Relaxed structures from a DFT study of F on As's site in AlAs (F-43m)

They can include metastable forms and reference structures, such as a clean host or a free molecule. Learned potentials proposed many of the starting structures, and made any amorphous part.

A periodic cell (Al27As26F, charge +2), relaxed in r2SCAN:
54
Lattice="-8.5181 0 8.5181 0 8.5181 8.5181 -8.5181 8.5181 0" pbc="T T T"
Al -8.378 8.402 0.136
Al -5.81 8.404 2.705
Al -5.678 2.846 2.836
Al -0.314 3.217 3.153
As -4.265 4.286 4.248
As -7.157 7.096 4.235
As -9.945 9.936 4.268
Al -5.664 5.738 5.643
Al -2.836 2.891 5.677
Al -8.504 8.531 5.7
Al -5.675 11.313 5.665
As -7.146 4.323 7.057
As -9.951 7.115 7.079
As -4.258 7.129 7.101
As -12.763 9.935 7.086
As -7.1 9.949 7.099
As -9.925 12.802 7.108
Al -5.362 3.215 8.2
Al -2.801 5.737 8.506
Al -8.509 5.755 8.522
Al -11.331 8.53 8.527
Al -5.675 8.544 8.518
Al -2.823 11.314 8.517
Al -8.513 11.364 8.521
Al -5.649 14.119 8.492
As -9.974 4.324 9.887
As -12.798 7.097 9.875
As -7.097 7.141 9.936
F -15.615 9.029 9.934
As -9.936 9.949 9.933
As -4.257 9.949 9.941
As -7.096 12.774 9.938
As -12.737 12.837 9.985
As -9.912 15.612 10.001
Al -5.686 5.752 11.348
Al -2.861 8.529 11.347
Al -11.389 5.74 11.369
Al -8.515 8.546 11.357
Al -11.369 11.312 11.358
Al -8.542 14.119 11.385
As -12.885 9.891 12.667
As -9.93 7.131 12.774
As -7.09 9.95 12.775
As -9.963 12.721 12.803
As -15.566 12.839 12.816
As -12.761 15.63 12.789
Al -8.527 5.738 14.233
Al -11.352 8.532 14.198
Al -5.685 8.529 14.172
Al -8.516 11.314 14.209
Al -11.356 14.178 14.195
As -12.748 12.721 15.589
As -15.55 15.612 15.639
As -9.823 9.891 15.727

A periodic cell (Al27As26F), relaxed in r2SCAN:
54
Lattice="-8.5181 0 8.5181 0 8.5181 8.5181 -8.5181 8.5181 0" pbc="T T T"
Al -8.413 8.321 0.121
Al -5.798 8.312 2.737
Al -2.793 0.059 2.854
Al -5.68 2.84 2.858
Al -2.825 5.675 2.86
As -9.803 10.053 4.12
As -4.261 4.266 4.271
As -7.15 7.04 4.29
Al -8.536 8.577 5.63
Al -8.521 2.837 5.741
Al -11.369 5.701 5.686
Al -5.672 5.674 5.708
Al -0.02 5.682 5.665
Al -14.195 8.576 5.738
Al -11.365 11.356 5.69
As -7.146 4.327 7.127
As -4.27 7.128 7.106
As -9.991 7.205 7.06
As -7.109 9.963 7.086
As -9.949 12.791 7.1
As -12.935 10.054 7.252
Al -11.311 2.833 8.532
Al -2.867 5.681 8.51
Al -8.567 5.796 8.484
Al -11.42 8.579 8.513
Al -5.688 8.559 8.523
Al -8.538 11.36 8.518
Al -5.652 14.116 8.497
Al -6.002 2.958 8.835
As -9.925 4.326 9.903
As -12.76 7.045 9.9
As -7.113 7.162 9.943
As -9.969 9.962 9.946
As -4.249 9.962 9.944
As -7.105 12.76 9.944
F -15.614 8.686 9.955
As -12.812 12.85 9.981
As -9.961 15.561 9.994
Al -8.216 2.957 11.049
Al -5.652 5.801 11.4
Al -8.534 8.558 11.37
Al -11.427 11.354 11.353
Al -8.555 14.112 11.399
As -12.899 9.871 12.67
As -9.95 7.127 12.785
As -7.111 9.961 12.806
As -9.991 12.724 12.823
As -15.585 12.848 12.76
As -12.742 15.722 12.825
Al -14.216 11.352 14.147
Al -11.369 8.539 14.203
As -12.748 12.723 15.583
As -15.575 15.564 15.607
As -9.836 9.87 15.732

A periodic cell (Al27As26F, charge -2), relaxed in r2SCAN:
54
Lattice="-8.5181 0 8.5181 0 8.5181 8.5181 -8.5181 8.5181 0" pbc="T T T"
F -8.367 10.006 1.909
Al -8.477 5.801 2.809
Al -5.681 2.842 2.851
Al -0.301 2.831 2.941
Al -2.861 5.694 2.864
As -6.992 7.282 4.11
As -4.294 4.286 4.295
As -10.103 9.92 4.409
Al -8.48 8.505 5.632
Al -8.467 2.891 5.714
Al -5.758 5.727 5.684
Al -2.796 8.516 5.735
Al -8.49 14.148 5.688
Al -2.956 2.859 5.809
As -9.857 7.038 7.063
As -4.246 7.083 7.11
As -12.79 9.822 7.137
As -7.088 9.932 7.099
As -9.949 12.785 7.139
As -6.966 4.135 7.197
Al -8.44 5.591 8.472
Al -14.174 5.695 8.482
Al -11.29 8.438 8.486
Al -5.666 8.495 8.523
Al -8.503 11.354 8.535
Al -8.146 0.475 8.56
Al -11.355 14.205 8.6
Al -14.477 10.543 8.806
As -12.853 12.611 9.847
As -9.807 15.759 9.843
As -9.985 4.298 9.918
As -12.737 7.079 9.921
As -7.081 7.054 9.937
As -9.919 9.913 9.938
As -4.254 9.94 9.942
As -7.078 12.806 9.936
Al -14.068 8.892 11.039
Al -11.339 11.397 11.35
Al -14.167 14.067 11.29
Al -11.331 16.99 11.331
Al -8.488 8.495 11.362
As -15.655 12.669 12.71
As -9.849 12.809 12.728
As -12.775 15.538 12.713
As -9.911 7.083 12.799
As -12.663 9.938 12.814
As -7.076 9.92 12.796
Al -11.311 14.169 14.149
Al -14.164 11.316 14.165
Al -14.168 16.947 14.179
As -9.901 9.969 15.61
As -12.771 12.782 15.578
As -15.633 15.61 15.615
Al -11.36 11.351 17

A periodic cell (Al27As26F, charge -2, atomic moments summing to 0.7 μB), relaxed in r2SCAN:
54
Lattice="-8.5181 0 8.5181 0 8.5181 8.5181 -8.5181 8.5181 0" pbc="T T T"
F -8.451 10.165 1.729
Al -5.664 2.846 2.853
Al -0.324 2.902 2.917
Al -8.492 5.709 2.857
As -7.03 7.192 4.167
As -4.276 4.299 4.287
As -10.055 9.923 4.381
Al -8.477 8.491 5.644
Al -5.73 5.71 5.712
Al -8.474 2.809 5.756
Al -2.906 2.878 5.772
As -9.87 7.031 7.051
As -4.226 7.103 7.111
As -12.76 9.866 7.109
As -7.088 9.929 7.094
As -9.918 12.803 7.121
As -7.004 4.145 7.214
Al -8.47 5.618 8.508
Al -11.279 8.461 8.466
Al -5.659 8.504 8.52
Al -8.495 11.36 8.524
Al -11.309 14.237 8.581
Al -14.323 10.881 8.754
Al -16.543 8.837 8.894
As -12.757 7.103 9.85
As -10.048 4.353 9.919
As -7.08 7.071 9.939
As -9.907 9.916 9.924
As -4.248 9.937 9.947
As -12.789 12.687 9.879
As -7.065 12.79 9.931
As -9.825 15.709 9.94
Al -14.337 8.73 10.857
Al -14.183 14.096 11.307
Al -11.418 5.766 11.377
Al -8.491 8.506 11.365
Al -11.361 11.334 11.36
Al -11.346 16.994 11.356
As -12.799 9.846 12.68
As -15.668 12.692 12.707
As -12.768 15.53 12.736
As -9.924 7.112 12.798
As -7.059 9.915 12.79
As -9.873 12.721 12.774
Al -14.18 11.275 14.109
Al -11.316 8.578 14.242
Al -11.321 14.128 14.162
Al -16.993 14.204 14.206
Al -14.155 16.957 14.184
As -12.772 12.705 15.551
As -15.598 15.633 15.635
As -9.794 9.87 15.736
Al -11.327 11.315 16.996
Al -14.16 14.173 16.965

A periodic cell (Al27As26F, charge -4), relaxed in r2SCAN:
54
Lattice="-8.5181 0 8.5181 0 8.5181 8.5181 -8.5181 8.5181 0" pbc="T T T"
F -8.851 9.8 1.803
Al -8.516 5.732 2.833
Al -2.813 5.655 2.849
Al -5.639 2.826 2.861
Al -11.23 8.522 2.895
As -7.067 7.233 4.144
As -4.257 4.27 4.305
As -9.973 10.05 4.344
Al -5.746 5.746 5.638
Al -8.557 8.551 5.615
Al -8.461 2.869 5.746
Al -14.166 8.443 5.749
Al -8.482 14.131 5.686
Al -11.452 11.285 5.817
As -6.983 4.24 7.134
As -9.901 7.093 7.083
As -4.234 7.092 7.096
As -7.075 9.931 7.086
As -9.954 12.766 7.132
As -12.926 9.925 7.283
Al -11.255 2.824 8.494
Al -8.473 5.641 8.462
Al -14.153 5.67 8.486
Al -11.373 8.469 8.507
Al -5.634 8.52 8.526
Al -8.502 11.341 8.527
Al -11.351 14.184 8.596
Al -16.603 8.891 8.761
Al -14.766 10.865 8.951
As -9.885 4.284 9.934
As -7.055 7.073 9.941
As -12.847 12.674 9.853
As -9.856 15.663 9.876
As -12.755 7.067 9.962
As -9.934 9.913 9.95
As -4.188 9.936 9.957
As -7.071 12.772 9.95
Al -8.027 2.838 10.778
Al -14.363 8.816 10.954
Al -8.482 8.495 11.371
Al -11.397 11.379 11.351
Al -14.134 14.109 11.357
As -12.766 9.872 12.726
As -15.637 12.704 12.721
As -9.914 7.088 12.806
As -7.057 9.913 12.815
As -9.889 12.75 12.762
As -12.748 15.603 12.761
Al -14.15 11.326 14.129
Al -11.326 8.573 14.23
Al -11.318 14.174 14.175
As -9.819 9.894 15.649
As -12.734 12.737 15.598
As -15.64 15.567 15.633

A periodic cell (Al27As26F, charge -3, atomic moments summing to 0.3 μB), relaxed in r2SCAN:
54
Lattice="-8.5181 0 8.5181 0 8.5181 8.5181 -8.5181 8.5181 0" pbc="T T T"
F -8.48 9.997 1.894
Al -8.495 5.763 2.832
Al -5.671 2.851 2.854
Al -0.305 2.855 2.941
Al -2.876 5.724 2.85
As -7.024 7.262 4.126
As -4.292 4.304 4.294
As -10.101 9.935 4.423
Al -8.486 8.499 5.643
Al -8.468 2.844 5.75
Al -5.773 5.755 5.686
Al -2.966 2.869 5.816
As -9.873 7.034 7.061
As -4.232 7.103 7.105
As -7.091 9.934 7.1
As -9.945 12.799 7.127
As -6.977 4.16 7.192
As -12.816 9.849 7.152
Al -8.45 5.603 8.485
Al -11.301 8.451 8.477
Al -5.66 8.499 8.518
Al -8.508 11.365 8.526
Al -11.331 14.239 8.611
Al -16.529 8.95 8.765
Al -14.495 10.707 8.806
As -12.822 12.655 9.846
As -9.999 4.308 9.92
As -12.744 7.085 9.885
As -7.085 7.068 9.941
As -9.918 9.916 9.927
As -4.253 9.939 9.948
As -7.074 12.799 9.932
As -9.819 15.748 9.893
Al -14.247 8.839 10.889
Al -14.171 14.075 11.287
Al -8.5 8.504 11.368
Al -11.369 11.364 11.352
Al -11.336 16.993 11.351
As -12.745 9.869 12.73
As -15.657 12.666 12.699
As -12.777 15.531 12.724
As -9.925 7.096 12.8
As -7.065 9.917 12.79
As -9.864 12.756 12.752
Al -14.162 11.28 14.128
Al -11.32 14.142 14.155
Al -16.996 14.164 14.195
Al -14.169 16.945 14.187
Al -11.315 8.578 14.255
As -12.769 12.73 15.566
As -15.621 15.604 15.609
As -9.822 9.9 15.694
Al -11.332 11.317 16.992
Al -14.166 14.196 16.975

A periodic cell (Al27As26F, charge -1, atomic moments summing to 0.3 μB), relaxed in r2SCAN:
54
Lattice="-8.5181 0 8.5181 0 8.5181 8.5181 -8.5181 8.5181 0" pbc="T T T"
F -8.426 10.047 1.715
Al -8.473 5.746 2.818
Al -5.667 2.837 2.851
Al -0.298 2.833 2.889
Al -2.867 5.724 2.873
As -7.013 7.225 4.148
As -4.27 4.277 4.284
As -10.062 9.909 4.371
Al -8.478 8.508 5.646
Al -8.479 2.849 5.702
Al -5.704 5.7 5.697
Al -8.49 14.187 5.705
Al -11.423 11.382 5.772
As -9.854 7.029 7.055
As -4.232 7.09 7.117
As -12.751 9.841 7.116
As -7.081 9.924 7.099
As -9.919 12.775 7.128
As -7.007 4.132 7.193
Al -8.46 5.61 8.505
Al -14.175 5.693 8.49
Al -11.264 8.451 8.479
Al -5.663 8.498 8.527
Al -8.489 11.345 8.533
Al -11.337 14.186 8.564
Al -16.76 8.914 8.675
Al -14.365 10.791 8.726
As -10.016 4.321 9.918
As -12.733 7.102 9.899
As -7.082 7.066 9.942
As -9.901 9.909 9.937
As -4.253 9.937 9.942
As -12.824 12.622 9.886
As -7.065 12.789 9.932
As -9.835 15.714 9.892
Al -14.125 8.778 11.08
Al -14.196 14.078 11.305
Al -11.353 16.993 11.343
Al -8.486 8.498 11.37
Al -11.317 11.36 11.366
As -15.677 12.678 12.713
As -12.783 15.53 12.718
As -9.912 7.095 12.804
As -12.711 9.925 12.788
As -7.061 9.915 12.791
As -9.862 12.794 12.751
Al -11.309 8.525 14.245
Al -14.189 11.318 14.157
Al -11.326 14.164 14.16
Al -14.158 16.963 14.182
As -12.792 12.775 15.571
As -9.895 9.966 15.651
As -15.62 15.663 15.66
Al -11.38 11.363 17.008

A periodic cell (Al27As26F, charge +1, atomic moments summing to 0.3 μB), relaxed in r2SCAN:
54
Lattice="-8.5181 0 8.5181 0 8.5181 8.5181 -8.5181 8.5181 0" pbc="T T T"
Al -8.385 8.406 0.128
Al -5.799 8.401 2.715
Al -2.838 0.029 2.845
Al -5.674 2.851 2.841
As -9.91 9.979 4.234
As -4.26 4.287 4.252
As -7.146 7.095 4.252
Al -5.67 0.028 5.676
Al -8.512 2.821 5.703
Al -2.835 2.888 5.679
Al -5.659 5.724 5.659
Al -8.52 8.546 5.68
As -7.13 4.33 7.066
As -9.956 7.133 7.076
As -4.256 7.135 7.098
As -12.799 9.98 7.122
As -7.1 9.955 7.094
As -9.929 12.806 7.105
Al -5.603 3.044 8.439
Al -11.33 2.821 8.521
Al -2.817 5.726 8.504
Al -8.521 5.75 8.508
Al -11.354 8.547 8.512
Al -5.676 8.548 8.519
Al -8.518 11.369 8.516
Al -5.651 14.138 8.495
As -9.962 4.331 9.899
As -12.781 7.095 9.886
As -7.096 7.139 9.935
F -15.61 8.94 9.939
As -9.941 9.955 9.933
As -4.251 9.956 9.941
As -7.097 12.778 9.938
As -12.749 12.845 9.969
As -9.925 15.615 9.99
Al -8.595 3.046 11.431
Al -11.371 5.726 11.371
Al -5.671 5.748 11.362
Al -8.513 8.549 11.355
Al -11.382 11.338 11.351
Al -8.539 14.14 11.383
As -12.879 9.897 12.672
As -9.933 7.137 12.775
As -7.092 9.955 12.781
As -9.962 12.733 12.801
As -15.583 12.847 12.804
As -12.756 15.65 12.794
Al -8.53 5.727 14.217
Al -11.354 8.544 14.197
Al -14.201 11.339 14.17
Al -11.356 14.191 14.195
As -12.751 12.733 15.59
As -15.56 15.613 15.625
As -9.831 9.897 15.719

A periodic cell (Al27As26F, charge +1, atomic moments summing to 0.3 μB), relaxed in r2SCAN:
54
Lattice="-8.5181 0 8.5181 0 8.5181 8.5181 -8.5181 8.5181 0" pbc="T T T"
Al -2.854 2.853 0.046
Al -5.695 5.669 0.044
Al -8.527 5.703 2.834
Al -5.686 2.838 2.875
Al -2.834 5.656 2.9
Al -11.342 8.53 2.853
Al -8.559 11.402 3.026
Al -5.529 8.369 3.109
As -4.27 4.254 4.305
As -7.135 7.075 4.34
As -9.966 9.921 4.346
Al -11.374 5.688 5.692
Al -2.83 8.503 5.745
Al -8.55 14.211 5.746
Al -5.672 5.651 5.75
Al -8.528 8.524 5.763
Al -11.387 11.372 5.756
Al -5.694 11.364 5.761
As -7.166 4.254 7.113
As -9.962 7.088 7.138
As -4.274 7.105 7.15
As -12.803 9.888 7.125
As -7.104 9.941 7.162
As -9.953 12.784 7.163
Al -8.417 0.122 8.414
Al -5.833 2.708 8.439
Al -8.542 5.68 8.565
Al -11.36 8.515 8.562
Al -5.689 8.518 8.576
Al -8.531 11.357 8.569
Al -11.374 14.203 8.571
F -15.652 9.911 8.935
As -12.897 12.684 9.916
As -9.849 15.729 9.92
As -9.916 4.226 9.996
As -12.795 7.102 9.987
As -7.119 7.096 9.973
As -9.956 9.937 9.973
As -4.261 9.948 9.974
As -7.106 12.78 9.977
Al -8.534 8.515 11.388
Al -11.392 11.363 11.351
Al -14.218 14.175 11.369
As -9.977 12.81 12.75
As -9.949 7.102 12.818
As -7.114 9.941 12.795
As -12.771 15.602 12.755
As -12.757 9.976 12.862
As -15.603 12.808 12.869
Al -5.673 8.494 14.167
Al -8.559 11.383 14.16
As -9.954 9.994 15.625
As -15.584 15.618 15.631
As -12.776 12.799 15.659

A periodic cell (Al27As26F, charge -1, atomic moments summing to 0.4 μB), relaxed in r2SCAN:
54
Lattice="-8.5181 0 8.5181 0 8.5181 8.5181 -8.5181 8.5181 0" pbc="T T T"
Al -8.508 5.704 2.85
Al -11.293 8.527 2.819
Al -2.931 5.724 2.91
As -7.053 7.141 4.216
As -4.301 4.246 4.317
As -9.907 9.99 4.258
Al -8.534 2.834 5.722
Al -8.483 8.521 5.654
Al -2.88 8.535 5.736
Al -5.674 11.332 5.704
Al -5.74 5.63 5.758
Al -11.419 11.335 5.761
Al -8.573 14.239 5.778
As -9.904 7.093 7.071
As -4.284 7.069 7.146
As -7.099 9.927 7.13
As -7.099 4.125 7.236
As -12.862 9.899 7.187
As -9.97 12.76 7.156
Al -8.53 5.649 8.527
Al -11.348 8.486 8.498
Al -2.837 11.33 8.537
Al -5.659 14.159 8.516
Al -5.694 8.49 8.559
Al -16.718 8.703 8.552
Al -8.528 11.335 8.556
Al -11.401 14.154 8.596
Al -14.655 10.817 8.898
As -12.781 7.086 9.92
As -12.915 12.629 9.933
As -9.835 15.689 9.901
As -10.067 4.356 9.961
As -7.118 7.072 9.977
As -9.956 9.913 9.962
As -4.266 9.928 9.964
As -7.093 12.765 9.954
F -15.91 11.303 10.224
Al -14.242 8.656 11.125
Al -8.539 8.499 11.392
Al -5.697 11.335 11.392
Al -11.398 11.352 11.378
Al -14.181 14.161 11.376
Al -8.615 3.153 11.481
As -12.722 15.609 12.74
As -9.979 7.112 12.831
As -12.815 9.912 12.778
As -7.107 9.909 12.809
As -9.922 12.764 12.764
As -15.612 12.871 12.923
Al -11.33 14.179 14.182
Al -14.156 16.99 14.189
As -12.749 12.757 15.614
As -15.578 15.594 15.625
As -9.917 9.909 15.669

A periodic cell (Al27As26F, charge -2), relaxed in r2SCAN:
54
Lattice="-8.5181 0 8.5181 0 8.5181 8.5181 -8.5181 8.5181 0" pbc="T T T"
Al -0.128 0.377 0.333
Al -8.182 10.462 2.516
Al -5.688 2.856 2.843
Al -8.549 5.698 2.894
Al -6.04 8.893 2.915
As -4.237 4.287 4.232
As -9.896 9.838 4.22
As -7.101 7.062 4.322
Al -2.703 2.87 5.546
Al -5.687 5.643 5.699
Al -11.412 5.675 5.749
Al -8.558 8.443 5.73
Al -14.233 8.533 5.74
As -12.609 9.952 6.95
As -4.269 7.104 7.099
As -7.115 9.934 7.097
As -9.892 12.817 7.067
As -7.077 4.206 7.158
As -9.96 7.044 7.194
Al -13.915 11.413 8.371
Al -2.806 5.703 8.508
Al -5.699 8.516 8.534
Al -8.515 11.374 8.52
Al -11.363 2.908 8.559
Al -8.559 5.577 8.611
Al -14.246 5.818 8.57
Al -11.404 8.512 8.565
F -14.532 10.134 9.343
As -7.11 7.076 9.953
As -4.27 9.934 9.958
As -9.945 9.96 9.95
As -12.731 12.827 9.955
As -7.122 12.818 9.959
As -9.976 15.61 9.972
As -9.856 4.119 10.062
As -12.93 7.277 10.053
Al -11.361 5.714 11.28
Al -8.527 8.516 11.368
Al -11.366 11.363 11.405
Al -14.262 14.129 11.41
Al -11.418 16.978 11.411
As -15.725 12.655 12.676
As -9.947 7.101 12.776
As -12.803 9.981 12.821
As -7.113 9.957 12.792
As -9.963 12.798 12.833
As -12.859 15.58 12.829
Al -11.38 8.537 14.169
Al -8.553 11.344 14.241
Al -14.241 11.43 14.188
Al -16.95 14.249 14.187
As -10.036 9.964 15.61
As -12.863 12.828 15.695
As -15.722 15.815 15.775

A periodic cell (Al64As63F, charge +2), relaxed in r2SCAN:
128
Lattice="-11.3574 0 11.3574 0 11.3574 11.3574 -11.3574 11.3574 0" pbc="T T T"
Al -11.22 11.219 0.135
Al -8.648 11.218 2.708
Al -5.687 2.845 2.844
Al -5.687 8.524 2.846
Al -0.334 3.201 3.173
As -4.264 4.274 4.256
As -7.103 7.105 4.253
As -9.99 9.917 4.251
As -12.8 12.752 4.282
Al -5.725 11.359 5.632
Al -5.679 0.002 5.678
Al -8.513 2.845 5.669
Al -2.867 2.873 5.707
Al -5.678 5.7 5.679
Al -0.017 5.737 5.719
Al -8.511 8.524 5.669
Al -11.344 11.356 5.713
Al -8.52 14.159 5.68
As -7.101 4.274 7.093
As -9.954 7.118 7.076
As -4.258 7.113 7.099
As -12.785 9.94 7.094
As -7.108 9.949 7.086
As -15.616 12.778 7.099
As -9.94 12.781 7.111
As -12.774 15.631 7.105
Al -5.65 2.872 8.49
Al -8.5 5.738 8.478
Al -2.838 5.7 8.52
Al -11.357 8.529 8.517
Al -5.665 8.547 8.506
Al -0.005 8.525 8.528
Al -14.194 11.361 8.52
Al -8.512 11.357 8.524
Al -11.361 14.202 8.528
Al -5.671 14.181 8.511
Al -8.516 17.006 8.507
As -9.978 4.313 9.903
As -12.786 7.107 9.927
As -7.091 7.129 9.931
As -15.62 9.939 9.929
As -4.245 9.95 9.948
As -9.944 9.95 9.933
As -18.432 12.752 9.914
As -12.781 12.779 9.933
As -7.096 12.78 9.937
As -15.611 15.631 9.94
As -9.938 15.615 9.938
As -12.77 18.464 9.945
Al -8.184 3.2 11.023
Al -5.639 5.736 11.34
Al -8.507 8.554 11.348
Al -8.489 19.799 11.33
Al -11.344 5.755 11.369
Al -14.197 8.529 11.356
Al -2.829 8.525 11.352
Al -17.002 11.356 11.37
Al -11.357 11.368 11.358
Al -5.683 11.357 11.354
Al -14.187 14.202 11.353
Al -8.517 14.193 11.357
Al -2.838 14.159 11.359
Al -11.358 17.029 11.357
Al -5.666 17.006 11.357
As -12.81 4.314 12.736
As -18.462 9.916 12.724
As -15.637 7.118 12.76
As -9.937 7.153 12.777
As -12.782 9.95 12.77
As -7.093 9.95 12.785
F -21.294 11.831 12.775
As -15.604 12.781 12.774
As -9.937 12.781 12.777
As -4.269 12.781 12.78
As -12.777 15.615 12.777
As -7.099 15.615 12.778
As -18.423 15.669 12.818
As -9.937 18.445 12.777
As -15.595 18.474 12.794
As -12.768 21.275 12.83
Al -14.236 5.738 14.214
Al -8.53 5.753 14.184
Al -5.678 8.528 14.198
Al -11.367 8.554 14.207
Al -14.191 11.357 14.202
Al -8.517 11.369 14.197
Al -2.872 11.355 14.185
Al -17.035 14.158 14.195
Al -11.357 14.192 14.197
Al -14.208 17.006 14.199
Al -8.516 17.029 14.198
Al -11.384 19.8 14.225
As -18.592 12.743 15.481
As -12.783 7.129 15.624
As -15.629 9.949 15.607
As -9.93 9.95 15.621
As -12.779 12.78 15.619
As -7.092 12.779 15.622
As -15.636 15.589 15.617
As -9.936 15.614 15.615
As -21.255 15.67 15.65
As -12.803 18.41 15.643
As -18.446 18.463 15.626
As -15.612 21.296 15.625
Al -8.517 8.528 17.037
Al -11.361 11.358 17.031
Al -14.203 14.18 17.044
Al -17.036 17.022 17.036
Al -11.358 17.006 17.048
Al -14.201 19.864 17.041
Al -14.208 8.547 17.05
As -9.934 12.781 18.445
As -18.455 15.589 18.436
As -12.766 9.95 18.47
As -15.616 12.753 18.457
As -12.777 15.59 18.475
As -15.616 18.443 18.455
As -21.278 18.475 18.478
As -18.446 21.296 18.459
Al -8.529 11.355 19.841
Al -14.147 11.36 19.925
Al -11.355 14.159 19.876
Al -14.197 17.022 19.875
Al -17.031 19.864 19.871
As -15.596 15.59 21.295
As -18.428 18.409 21.269
As -21.24 21.274 21.303
As -12.638 12.742 21.434

A periodic cell (Al64As63F), relaxed in r2SCAN:
128
Lattice="-11.3574 0 11.3574 0 11.3574 11.3574 -11.3574 11.3574 0" pbc="T T T"
Al -11.242 11.147 0.113
Al -8.629 11.14 2.726
Al -5.664 2.834 2.842
Al -5.662 8.482 2.845
Al -14.142 11.396 2.848
As -12.586 12.867 4.067
As -4.236 4.258 4.248
As -7.088 7.071 4.265
As -9.975 9.866 4.283
Al -11.365 11.396 5.624
Al -5.734 11.357 5.623
Al -14.114 14.186 5.6
Al -8.512 2.833 5.692
Al -5.665 5.652 5.691
Al -14.196 8.525 5.68
Al -8.51 8.481 5.691
Al -2.846 8.531 5.686
Al -17.019 11.368 5.694
As -7.108 4.259 7.121
As -9.951 7.09 7.108
As -4.257 7.096 7.099
As -7.106 9.936 7.085
As -12.777 9.977 7.066
As -15.614 12.817 7.098
As -9.938 12.778 7.079
As -12.764 15.618 7.077
Al -8.519 5.687 8.536
Al -17.032 8.525 8.516
Al -5.67 8.529 8.51
Al -11.361 8.555 8.495
Al -14.21 11.368 8.503
Al -8.517 11.366 8.506
Al -11.359 14.192 8.505
Al -14.206 17.012 8.508
Al -8.511 17 8.493
Al -11.36 19.843 8.505
Al -11.335 2.831 8.568
Al -19.864 11.395 8.57
Al -17.113 14.186 8.598
As -7.093 7.121 9.935
As -12.81 7.161 9.904
As -4.243 9.937 9.946
As -15.647 9.976 9.937
As -9.934 9.956 9.93
As -12.784 12.779 9.929
As -7.086 12.778 9.927
As -15.636 15.617 9.949
As -9.935 15.602 9.929
As -12.781 18.431 9.931
As -9.958 4.307 9.96
As -18.646 12.867 10.127
Al -11.393 5.75 11.321
Al -17.088 11.396 11.348
Al -8.487 19.791 11.33
Al -14.142 2.829 11.377
Al -5.696 5.688 11.36
Al -8.518 8.533 11.358
Al -14.217 8.555 11.353
Al -11.36 11.367 11.352
Al -5.664 11.365 11.357
Al -14.209 14.191 11.354
Al -8.511 14.187 11.351
Al -11.359 17.013 11.353
Al -5.653 17 11.352
Al -14.206 19.842 11.351
Al -8.862 2.936 11.7
As -18.429 9.866 12.737
As -12.753 4.306 12.756
As -15.604 7.089 12.762
As -9.937 7.119 12.775
As -12.781 9.956 12.779
As -7.091 9.957 12.773
F -21.285 11.481 12.783
As -15.634 12.778 12.776
As -9.936 12.779 12.776
As -4.237 12.779 12.778
As -12.783 15.601 12.776
As -7.089 15.601 12.776
As -18.48 15.664 12.798
As -9.936 18.427 12.777
As -15.624 18.45 12.794
As -12.795 21.225 12.819
Al -11.012 2.934 13.85
Al -14.176 5.686 14.196
Al -8.481 5.752 14.232
Al -11.355 8.532 14.195
Al -5.657 8.557 14.201
Al -14.204 11.367 14.197
Al -8.511 11.367 14.201
Al -17.087 14.187 14.174
Al -11.358 14.189 14.2
Al -14.219 16.999 14.201
Al -8.512 17.013 14.2
Al -11.382 19.79 14.226
As -18.595 12.719 15.473
As -12.779 7.121 15.621
As -15.628 9.939 15.606
As -9.939 9.956 15.621
As -12.783 12.783 15.624
As -7.087 12.779 15.625
As -15.649 15.583 15.618
As -9.934 15.601 15.624
As -21.273 15.663 15.591
As -12.807 18.401 15.647
As -18.421 18.519 15.65
As -15.583 21.334 15.617
Al -11.353 5.687 17.017
Al -11.356 11.366 17.046
Al -19.897 14.186 16.982
Al -14.21 14.189 17.049
Al -17.034 17.035 17.038
Al -8.512 8.556 17.056
Al -11.359 17 17.059
As -18.454 15.581 18.42
As -21.277 18.449 18.446
As -12.767 9.938 18.469
As -15.616 12.74 18.454
As -9.935 12.778 18.475
As -12.778 15.583 18.487
As -15.615 18.461 18.455
As -18.453 21.333 18.487
Al -14.141 11.358 19.93
Al -17.021 14.188 19.86
Al -14.197 17.035 19.874
As -15.582 15.581 21.292
As -18.423 18.402 21.263
As -21.252 21.226 21.274
As -12.635 12.72 21.433
